Relaxed structures: Os

In pure Os, one Os atom in 36 was replaced by Al, Mn or Ru. All runs used one cell of 36 atoms, in which the atoms and the lattice relaxed.

Os (P63/mmc), relaxed in LAK (VASP):
{"group": "P6_3/mmc", "cell": {"a": 2.754, "c": 4.348}, "sites": [["Os", "2d", "1/3", "2/3", 0.75]]}

Al substituting for Os in Os (P63/mmc), 1 in 36, relaxed in PBEsol (VASP):
{"group": "P-6m2", "cell": {"a": 8.182, "c": 8.641}, "sites": [["Al", "1a", 0, 0, 0], ["Os", "1b", 0, 0, 0.5], ["Os", "1c", "1/3", "2/3", 0], ["Os", "1d", "1/3", "2/3", 0.5], ["Os", "1e", "2/3", "1/3", 0], ["Os", "1f", "2/3", "1/3", 0.5], ["Os", "6l", 0.3375, 0.0006, 0], ["Os", "6m", 0.0002, 0.3343, 0.5], ["Os", "6n", 0.1109, 0.5554, 0.2501], ["Os", "6n", 0.1111, 0.2221, 0.2527], ["Os", "6n", 0.4436, 0.2218, 0.2509]]}

Mn substituting for Os in Os (P63/mmc), 1 in 36, relaxed in PBEsol (VASP):
{"group": "P-6m2", "cell": {"a": 8.163, "c": 8.62}, "sites": [["Mn", "1a", 0, 0, 0], ["Os", "1b", 0, 0, 0.5], ["Os", "1c", "1/3", "2/3", 0], ["Os", "1d", "1/3", "2/3", 0.5], ["Os", "1e", "2/3", "1/3", 0], ["Os", "1f", "2/3", "1/3", 0.5], ["Os", "6l", 0.3315, 0.0002, 0], ["Os", "6m", 0.0002, 0.333, 0.5], ["Os", "6n", 0.1099, 0.2198, 0.2477], ["Os", "6n", 0.1113, 0.5556, 0.2496], ["Os", "6n", 0.444, 0.222, 0.2498]]}

Ru substituting for Os in Os (P63/mmc), 1 in 36, relaxed in PBEsol (VASP):
{"group": "P-6m2", "cell": {"a": 8.179, "c": 8.629}, "sites": [["Os", "1b", 0, 0, 0.5], ["Os", "1c", "1/3", "2/3", 0], ["Os", "1d", "1/3", "2/3", 0.5], ["Os", "1e", "2/3", "1/3", 0], ["Os", "1f", "2/3", "1/3", 0.5], ["Os", "6l", 0.0003, 0.3334, 0], ["Os", "6m", 0.0002, 0.3333, 0.5], ["Os", "6n", 0.1109, 0.2219, 0.25], ["Os", "6n", 0.1111, 0.5555, 0.25], ["Os", "6n", 0.4443, 0.2221, 0.2498], ["Ru", "1a", 0, 0, 0]]}

Ru substituting for Os in Os (P63/mmc), 1 in 36, relaxed in LAK (VASP):
{"group": "P-6m2", "cell": {"a": 8.26, "c": 8.694}, "sites": [["Os", "1b", 0, 0, 0.5], ["Os", "1c", "1/3", "2/3", 0], ["Os", "1d", "1/3", "2/3", 0.5], ["Os", "1e", "2/3", "1/3", 0], ["Os", "1f", "2/3", "1/3", 0.5], ["Os", "6l", 0.0005, 0.3337, 0], ["Os", "6m", 0.0002, 0.3333, 0.5], ["Os", "6n", 0.1111, 0.2222, 0.2504], ["Os", "6n", 0.1111, 0.5556, 0.2501], ["Os", "6n", 0.4442, 0.2221, 0.2498], ["Ru", "1a", 0, 0, 0]]}
